Relaxed structures: NaBeAs

The amount of Cd in NaBeAs was varied, by putting it in place of one Na atom in cells of 24 and 12 atoms. In each cell the atoms and the lattice relaxed.

Cd substituting for Na in NaBeAs (P63/mmc), 12.5% Cd, relaxed in PBEsol (GPAW):
{"group": "P-3m1", "cell": {"a": 7.619, "c": 8.832}, "sites": [["As", "2d", "1/3", "2/3", 0.7577], ["As", "6i", 0.1668, 0.3335, 0.2506], ["Be", "2d", "1/3", "2/3", 0.2493], ["Be", "6i", 0.1661, 0.3323, 0.7567], ["Cd", "1a", 0, 0, 0], ["Na", "1b", 0, 0, 0.5], ["Na", "3e", 0, 0.5, 0], ["Na", "3f", 0, 0.5, 0.5]]}

Cd substituting for Na in NaBeAs (P63/mmc), 25% Cd, relaxed in PBEsol (GPAW):
12
Lattice="3.8113 0 0 -1.9056 3.3006 0 0 0 17.6042" pbc="T T T"
Cd 0 0 0
Be 1.906 1.1 1.968
As 0 2.2 2.136
Na 0 0 4.381
As 1.906 1.1 6.582
Be 0 2.2 6.582
Na 0 0 8.802
Be 1.906 1.1 11.023
As 0 2.2 11.022
Na 0 0 13.223
As 1.906 1.1 15.468
Be 0 2.2 15.636
